Mg3La2Pd2 (C2/m)

The starting structure is a calculated one from the Alexandria database (agm005559912).

The geometry is from r2SCAN (our DFT code, 500 eV cutoff) under symmetry constraints. Single-point runs followed with the hybrid HSE06 (our DFT code). Values from PBEsol (our DFT code) and the machine-learned potential MACE-MPA-0 follow a separate relaxation.

Computing times, on virtual CPUs of a shared AMD EPYC server
Method | k-points | One run
r2SCAN (our DFT code) | 10×10×5 | 1.7 min on 2 CPUs
r2SCAN (VASP) | 10×10×5 | not given
PBEsol (our DFT code) | 10×10×5 | 86 s on 1 CPU
mBEEF (VASP) | 10×10×5 | not given
r2SCAN+SOC (our DFT code) | 10×10×5 | 96 s on 4 CPUs
HSE06 (our DFT code) | 10×10×5 | 86 s on 12 CPUs
MACE-MPA-0 | n/a | under 1 s on 1 CPU
One run is the wall time to compute the 7-atom cell from scratch, at fixed geometry with those k-points, plus any analysis of its bands, orbitals and charges, which differs between methods.

HSE06 tends to make a metal's bands too wide and its moments too large, so a GGA is often nearer to measurement. The density of states is a broadened average over interpolated bands, and can be 20% or more from the value at the Fermi level itself.

The crystal is monoclinic, C2/m (No. 12), with a = 10.541 Å, b = 4.392 Å, c = 7.877 Å, β = 113.4°. Its sites are Mg 2a (0, 0, 0), 4i (0.1374, 0, 0.438); Pd 4i (0.6421, 0, 0.207); La 4i (0.3590, 0, 0.221).

Property | Method and value
Formation energy (eV/atom) | r2SCAN gives −0.566, PBEsol gives −0.531, MACE-MPA-0 gives −0.571
Volume per atom (Å³) | r2SCAN gives 23.90, PBEsol gives 23.08, MACE-MPA-0 gives 24.16
Bulk modulus (GPa) | PBEsol gives 62, MACE-MPA-0 gives 54
Density of states at E_F (states/eV per atom) | r2SCAN gives 0.60, HSE06 gives 0.49, PBEsol gives 0.66
Shear modulus (GPa) | PBEsol gives 25, MACE-MPA-0 gives 22
Debye temperature from elasticity (K) | PBEsol gives 242, MACE-MPA-0 gives 228
Highest phonon at Γ (cm⁻¹) | PBEsol gives 260, MACE-MPA-0 gives 231

It has no band gap in r2SCAN. It has none in HSE06 either.

At 0 K, PBEsol finds no imaginary vibration at the zone centre.